Relaxed structures: TiSi

In TiSi, every Ti atom was replaced by Zr, Pd, Hf or Pt. Each began in the structure of TiSi, and the atoms and the lattice relaxed within its symmetry.

ZrSi (Pnma), relaxed in LDA (GPAW):
{"group": "Pnma", "cell": {"a": 6.895, "b": 3.745, "c": 5.242}, "sites": [["Si", "4c", 0.0428, 0.25, 0.6387], ["Zr", "4c", 0.1759, 0.25, 0.1256]]}

PdSi (Pmmn), relaxed in LDA (GPAW):
{"group": "Pmmn", "origin": 2, "cell": {"a": 2.894, "b": 4.505, "c": 4.201}, "sites": [["Pd", "2a", 0.25, 0.25, 0.6373], ["Si", "2b", 0.25, 0.75, 0.8837]]}

HfSi (Pnma), relaxed in LDA (GPAW):
{"group": "Pnma", "cell": {"a": 6.785, "b": 3.733, "c": 5.171}, "sites": [["Hf", "4c", 0.1755, 0.25, 0.1262], ["Si", "4c", 0.0433, 0.25, 0.6405]]}

PtSi (Pnma), held on the lattice of TiSi, relaxed in LDA (GPAW):
{"group": "Pnma", "cell": {"a": 6.408, "b": 3.594, "c": 4.929}, "sites": [["Pt", "4c", 0.25, 0.75, 0.6151], ["Si", "4c", 0, 0.75, 0.2499]]}
